Relaxed structures from a DFT study of interstitial Mn in ZnO (P63mc)

They can include metastable forms and reference structures, such as a clean host or a free molecule. Learned potentials proposed many of the starting structures, and made any amorphous part.

A periodic cell (MnO36Zn36, charge +5, net moment 4 μB), relaxed in DD-RSH-CAM:
73
Lattice="9.7064 0 0 4.8532 8.406 0 0 0 10.4233" pbc="T T T"
Zn 6.411 1.873 0.043
Zn 8.047 4.721 0.026
Zn 11.335 4.683 0.024
Zn 3.202 1.861 0.121
Zn 4.825 4.73 0.153
Mn 5.121 8.244 1.105
O 13.235 7.596 1.944
O 9.742 1.559 1.955
O 6.453 1.867 1.989
O 8.072 4.671 1.998
O 11.318 4.667 1.981
O 9.691 7.482 1.966
O 3.225 1.877 2.082
O 4.833 4.68 2.102
O 6.266 7.588 2.312
Zn 8.081 6.553 2.542
Zn 4.854 0.943 2.63
Zn 3.216 3.739 2.647
Zn 6.445 3.709 2.61
Zn 9.706 3.776 2.57
Zn 11.235 6.5 2.599
Zn 7.96 0.995 2.743
Zn 1.742 1.12 2.973
Zn 4.738 6.346 2.985
O 9.715 3.718 4.516
O 11.341 6.539 4.528
O 8.078 6.558 4.529
O 4.871 0.95 4.592
O 3.219 3.746 4.608
O 6.458 3.71 4.586
O 8.061 0.952 4.655
O 1.621 0.97 4.909
O 4.828 6.522 4.919
Zn 8.075 4.659 4.96
Zn 9.726 7.493 5.132
Zn 11.32 4.676 5.197
Zn 6.519 7.451 5.168
Zn 3.364 1.939 5.272
Zn 6.45 1.878 5.283
Zn 9.601 1.937 5.266
Zn 4.851 4.535 5.258
Zn 12.823 7.534 5.273
O 8.232 4.687 7.017
O 9.757 7.5 7.102
O 3.283 1.905 7.25
O 4.853 4.632 7.242
O 11.323 4.667 7.176
Zn 1.635 0.999 7.259
O 6.476 1.867 7.259
O 9.668 1.877 7.259
Zn 4.796 6.515 7.267
O 12.902 7.499 7.266
O 6.496 7.458 7.396
Zn 8.265 6.527 7.704
Zn 11.295 6.516 7.795
Zn 4.85 0.901 7.862
Zn 8.073 0.94 7.887
Zn 9.824 3.695 7.867
Zn 3.201 3.752 7.909
Zn 6.236 3.585 8.003
Zn 6.544 7.433 9.435
O 8.154 6.492 9.66
O 4.788 0.954 9.829
O 9.686 3.83 9.797
O 11.23 6.509 9.77
O 8.105 0.929 9.901
O 3.246 3.744 9.881
O 6.424 3.788 9.882
O 1.421 0.729 10.347
Zn 9.621 2.063 10.327
O 4.931 6.812 10.34
Zn 12.731 7.444 10.28
Zn 9.65 7.499 10.421

A periodic cell (MnO36Zn36, charge +5, net moment 4 μB), relaxed in HSE06:
73
Lattice="9.7064 0 0 4.8532 8.406 0 0 0 10.4233" pbc="T T T"
Zn 6.399 1.912 0.013
Zn 8.04 4.706 0.015
Zn 11.325 4.673 0.014
Zn 9.65 7.498 0.008
Zn 3.199 1.863 0.116
Zn 4.839 4.711 0.117
Mn 5.117 8.249 1.07
O 9.744 1.575 1.939
O 13.221 7.589 1.932
O 6.452 1.879 1.976
O 8.079 4.663 1.982
O 11.321 4.659 1.982
O 9.695 7.478 1.979
O 3.232 1.873 2.075
O 4.846 4.674 2.076
O 6.283 7.581 2.236
Zn 4.865 0.943 2.628
Zn 3.229 3.739 2.641
Zn 6.464 3.719 2.629
Zn 9.701 3.778 2.593
Zn 8.092 6.53 2.572
Zn 11.25 6.497 2.6
Zn 7.965 1.003 2.728
Zn 1.742 1.094 2.947
Zn 4.771 6.352 2.955
O 9.714 3.715 4.539
O 11.341 6.534 4.536
O 4.871 0.951 4.598
O 3.231 3.742 4.611
O 6.466 3.718 4.6
O 8.081 6.537 4.554
O 8.058 0.952 4.651
O 1.621 0.959 4.874
O 4.832 6.525 4.881
Zn 8.086 4.648 5.149
Zn 9.722 7.486 5.148
Zn 11.326 4.668 5.207
Zn 6.521 7.443 5.211
Zn 3.339 1.924 5.279
Zn 6.444 1.881 5.298
Zn 9.617 1.917 5.269
Zn 4.856 4.551 5.284
Zn 12.843 7.52 5.267
O 8.064 4.611 7.117
O 9.741 7.508 7.115
O 11.332 4.658 7.175
O 3.266 1.898 7.261
O 6.458 1.883 7.262
O 9.657 1.889 7.266
O 4.846 4.637 7.264
O 12.895 7.505 7.267
Zn 1.614 1.008 7.386
Zn 4.783 6.512 7.377
O 6.488 7.462 7.392
Zn 8.272 6.429 7.677
Zn 9.705 3.779 7.791
Zn 11.28 6.511 7.786
Zn 4.852 0.92 7.875
Zn 8.047 0.954 7.882
Zn 3.216 3.745 7.921
Zn 6.492 3.749 7.871
Zn 6.576 7.415 9.449
O 8.179 6.481 9.662
O 4.783 0.951 9.836
O 6.421 3.793 9.835
O 9.684 3.839 9.762
O 11.223 6.503 9.763
O 8.089 0.936 9.893
O 3.239 3.736 9.885
O 1.427 0.747 10.3
Zn 9.621 2.072 10.283
O 4.919 6.805 10.297
Zn 12.715 7.45 10.285

A periodic cell (MnO36Zn36, charge +3, net moment 4 μB), relaxed in HSE06:
73
Lattice="9.7064 0 0 4.8532 8.406 0 0 0 10.4233" pbc="T T T"
Zn 6.515 1.824 0.025
Zn 8.096 4.612 0.002
Zn 3.222 1.832 0.078
Mn 9.725 0.301 0.931
O 13.214 7.71 1.812
O 4.852 4.667 1.945
O 9.689 7.491 1.949
O 6.343 7.596 1.893
O 3.246 1.865 2.037
O 6.481 1.87 1.984
O 8.088 4.689 1.964
O 11.328 4.677 1.957
O 9.729 1.792 2.215
Zn 8.054 6.561 2.542
Zn 4.873 0.946 2.619
Zn 3.25 3.747 2.599
Zn 6.46 3.742 2.594
Zn 9.698 3.724 2.581
Zn 11.169 6.471 2.619
Zn 4.855 6.447 2.663
Zn 7.976 1.041 2.845
Zn 1.743 1.012 2.873
O 8.079 6.57 4.498
O 11.343 6.57 4.526
O 4.876 0.941 4.583
O 3.257 3.742 4.559
O 6.458 3.724 4.559
O 9.713 3.757 4.579
O 4.844 6.522 4.591
O 1.634 0.938 4.817
O 8.08 0.936 4.762
Zn 8.061 4.693 5.106
Zn 11.361 4.684 5.135
Zn 3.33 1.923 5.235
Zn 9.688 1.929 5.221
Zn 4.863 4.647 5.232
Zn 6.47 7.396 5.214
Zn 12.947 7.435 5.245
Zn 9.7 7.487 5.174
Zn 6.43 1.905 5.279
O 8.024 4.682 7.081
O 11.384 4.675 7.102
O 9.705 7.484 7.142
O 3.266 1.87 7.224
O 4.856 4.63 7.202
O 6.464 7.416 7.215
O 12.951 7.419 7.231
O 6.467 1.851 7.255
Zn 1.673 0.884 7.414
O 9.705 1.89 7.362
Zn 9.697 3.948 7.615
Zn 8.023 0.856 7.722
Zn 8.129 6.51 7.741
Zn 11.282 6.511 7.741
Zn 3.236 3.733 7.837
Zn 6.476 3.729 7.827
Zn 4.855 6.468 7.811
Zn 4.853 0.91 7.864
Zn 9.769 2.039 9.441
O 9.711 3.882 9.63
O 8.191 6.459 9.719
O 11.242 6.465 9.728
O 4.849 0.935 9.836
O 3.217 3.666 9.811
O 6.501 3.675 9.801
O 4.873 6.497 9.816
O 8.259 0.841 9.921
O 1.425 0.854 10.153
Zn 12.829 7.263 10.227
Zn 6.617 7.261 10.251
Zn 4.863 4.577 10.404
Zn 11.329 4.619 10.415
Zn 9.715 7.478 10.405

A periodic cell (MnO36Zn36, charge +3, net moment 4 μB), relaxed in DD-RSH-CAM:
73
Lattice="9.7064 0 0 4.8532 8.406 0 0 0 10.4233" pbc="T T T"
Zn 6.503 1.837 0.028
Zn 3.22 1.845 0.08
Mn 9.727 0.277 0.916
O 13.228 7.715 1.8
O 6.349 7.589 1.882
O 3.247 1.866 2.036
O 6.48 1.868 1.99
O 4.853 4.67 1.952
O 8.094 4.679 1.966
O 11.326 4.67 1.962
O 9.695 7.485 1.952
O 9.73 1.767 2.19
Zn 4.872 0.943 2.618
Zn 3.253 3.745 2.603
Zn 6.461 3.74 2.593
Zn 9.703 3.71 2.586
Zn 11.187 6.473 2.613
Zn 8.069 6.55 2.551
Zn 4.869 6.454 2.664
Zn 7.987 1.042 2.838
Zn 1.74 1.006 2.86
O 8.079 6.563 4.506
O 11.346 6.564 4.525
O 4.871 0.941 4.583
O 3.259 3.738 4.564
O 6.458 3.724 4.56
O 9.714 3.74 4.581
O 4.848 6.527 4.595
O 1.634 0.935 4.801
O 8.081 0.935 4.758
Zn 8.064 4.684 5.111
Zn 11.36 4.678 5.134
Zn 3.318 1.913 5.237
Zn 9.693 1.914 5.236
Zn 4.863 4.65 5.231
Zn 6.476 7.404 5.221
Zn 12.946 7.435 5.248
Zn 9.703 7.486 5.17
Zn 6.43 1.901 5.271
O 8.032 4.679 7.083
O 11.379 4.676 7.1
O 9.706 7.483 7.142
O 3.261 1.87 7.225
O 6.461 1.855 7.249
O 4.856 4.641 7.208
O 6.469 7.418 7.221
O 12.947 7.421 7.236
O 9.707 1.883 7.375
Zn 1.677 0.881 7.466
Zn 9.701 3.935 7.618
Zn 8.014 0.859 7.723
Zn 8.133 6.505 7.738
Zn 11.28 6.507 7.739
Zn 3.237 3.736 7.832
Zn 6.475 3.732 7.825
Zn 4.856 6.479 7.812
Zn 4.852 0.914 7.858
Zn 9.741 2.046 9.439
O 9.711 3.884 9.626
O 8.192 6.459 9.717
O 11.239 6.464 9.728
O 4.843 0.935 9.836
O 3.218 3.679 9.812
O 6.494 3.69 9.804
O 4.87 6.54 9.83
O 8.249 0.845 9.901
O 1.401 0.853 10.137
Zn 12.813 7.285 10.211
Zn 6.63 7.267 10.253
Zn 4.859 4.601 10.411
Zn 8.101 4.617 10.422
Zn 11.322 4.622 10.415
Zn 9.712 7.475 10.405

A periodic cell (MnO36Zn36, charge +4, atomic moments summing to 2.9 μB), relaxed in r2SCAN:
73
Lattice="9.7064 0 0 4.8532 8.406 0 0 0 10.4233" pbc="T T T"
Zn 3.217 1.845 0.056
Zn 6.509 1.846 0.053
Mn 9.706 0.293 1.004
O 4.855 4.655 1.931
O 8.087 4.666 1.944
O 11.327 4.664 1.942
O 9.711 7.481 1.941
O 13.163 7.647 1.891
O 6.25 7.654 1.892
O 3.237 1.86 2.016
O 6.478 1.861 2.013
O 9.712 1.667 2.186
Zn 9.706 3.731 2.539
Zn 4.858 0.934 2.609
Zn 3.253 3.738 2.588
Zn 6.455 3.738 2.591
Zn 8.14 6.512 2.557
Zn 11.282 6.511 2.558
Zn 4.855 6.402 2.697
Zn 1.823 0.964 2.917
Zn 7.889 0.96 2.913
O 3.259 3.744 4.546
O 6.456 3.742 4.55
O 9.708 3.742 4.512
O 8.088 6.569 4.492
O 11.346 6.566 4.493
O 4.865 0.931 4.568
O 4.864 6.512 4.613
O 1.647 0.928 4.839
O 8.076 0.923 4.833
Zn 8.065 4.689 5.109
Zn 11.355 4.685 5.109
Zn 3.354 1.941 5.25
Zn 9.711 1.939 5.176
Zn 6.488 7.372 5.242
Zn 12.95 7.369 5.244
Zn 9.719 7.48 5.176
Zn 6.381 1.939 5.253
Zn 4.857 4.639 5.259
O 8.022 4.689 7.073
O 11.386 4.685 7.072
O 9.708 7.49 7.14
O 3.277 1.884 7.232
O 6.435 1.883 7.235
O 4.853 4.652 7.22
O 6.464 7.42 7.241
O 12.954 7.418 7.242
O 9.707 1.902 7.338
Zn 1.683 0.896 7.358
Zn 8.027 0.893 7.372
Zn 9.702 3.977 7.619
Zn 3.228 3.749 7.835
Zn 6.474 3.748 7.836
Zn 4.857 6.482 7.839
Zn 8.133 6.516 7.752
Zn 11.281 6.514 7.751
Zn 4.854 0.909 7.878
Zn 9.718 2.002 9.389
O 9.708 3.859 9.62
O 8.184 6.47 9.731
O 11.243 6.468 9.729
O 4.861 0.947 9.844
O 3.22 3.679 9.801
O 6.493 3.681 9.802
O 4.86 6.559 9.858
O 1.383 0.877 10.226
O 8.336 0.874 10.213
Zn 6.621 7.309 10.234
Zn 12.805 7.308 10.232
Zn 4.856 4.606 10.395
Zn 8.096 4.614 10.403
Zn 11.322 4.612 10.401
Zn 9.717 7.487 10.403
